Crystal record: CaZrTiPt2 (I-4m2)

CaZrTiPt2 was derived from CaScTiPt2 (I-4m2) by replacing Sc by Zr.

The geometry is from r2SCAN (our DFT code, 500 eV cutoff) under symmetry constraints. Values from the hybrid HSE06 (our DFT code) follow a separate relaxation.

Computing times, on virtual CPUs of a shared Intel Xeon server
Method | k-points | One run
r2SCAN (our DFT code) | 9×9×9 | 2.5 min on 1 CPU
SCAN+rVV10 (VASP) | 9×9×9 | not given
r2SCAN+SOC (our DFT code) | 9×9×9 | 92 s on 12 CPUs
HSE06 (our DFT code) | 7×7×7 | 2.3 min on 4 CPUs
PBEsol+DMFT (w2dynamics) | 10×10×10 | not given
One run is the wall time to compute the 5-atom cell from scratch, at fixed geometry with those k-points, plus any analysis of its bands, orbitals and charges, which differs between methods. DMFT's k-points and times are for primitive cells, which can have fewer atoms, and one run covers its bands and all the iterations of its loop.

The plasma energy is the unscreened one, from the bands' slopes on the Fermi surface, which was sampled on a fine grid of its own, and not on the k-mesh. It is not the plasmon's energy, which is shifted by transitions between bands. Among metals that have been measured, Drude fits to optical data mostly come within 10% of such values for simple and noble metals. They are up to about 40% lower for transition metals and their compounds, and lower still for strongly correlated ones. The mean over directions is a root mean square. Spin-orbit coupling can matter with Pt: in tests on metals with 5d elements, it lowered the plasma energy by 5% typically and 17% at most. The resistivity is only the part that phonons cause in a perfect, ordered crystal, by the Boltzmann equation with harmonic phonons and no thermal expansion. In tests, half of 74 compounds measured 1.1 to 2 times r2SCAN's value, or 1.2 to 2.1 times PBEsol's, in part from their defects. A quarter measured more, carbides often several times as much, and a few about a third less than was computed. Spin-orbit coupling is left out, and can matter with Pt: in tests with Ta, W, Re, Ir and Pt, leaving it out put the resistivity 4 to 36% low. The mean over directions is the inverse of the mean conductivity, and is near a polycrystal's value. HSE06 tends to make a metal's bands too wide and its moments too large, so a GGA is often nearer to measurement.

Property | Method and value
Formation energy (eV/atom) | r2SCAN gives −0.889, HSE06 gives −0.883
Volume per atom (Å³) | r2SCAN gives 21.65, HSE06 gives 21.55
Resistivity from phonons at 300 K (mean over directions), in μΩ cm | r2SCAN gives 23.1
Drude plasma energy (mean over directions), in eV | r2SCAN gives 3.16

It has no band gap in r2SCAN. It has none in HSE06 either. Dynamical mean-field theory (PBEsol+DMFT in w2dynamics; U = 3.7 eV and J = 0.57 eV on Ti d) describes the paramagnet at 600 K. Such results depend on U and J. The paramagnet is a Fermi liquid. It has a mass enhancement of 1.1 and no large unscreened d moment.

At 0 K, r2SCAN finds no imaginary vibration in a supercell of 135 atoms.

data_CaZrTiPt2
_symmetry_space_group_name_H-M 'I-4m2'
_symmetry_Int_Tables_number 119
_cell_length_a 4.511
_cell_length_b 4.511
_cell_length_c 10.64
_cell_angle_alpha 90
_cell_angle_beta 90
_cell_angle_gamma 90
loop_
_atom_site_label
_atom_site_fract_x
_atom_site_fract_y
_atom_site_fract_z
Ca1 0 0 0
Zr1 0 0.5 0.25
Ti1 0.5 0 0.25
Pt1 0 0 0.3769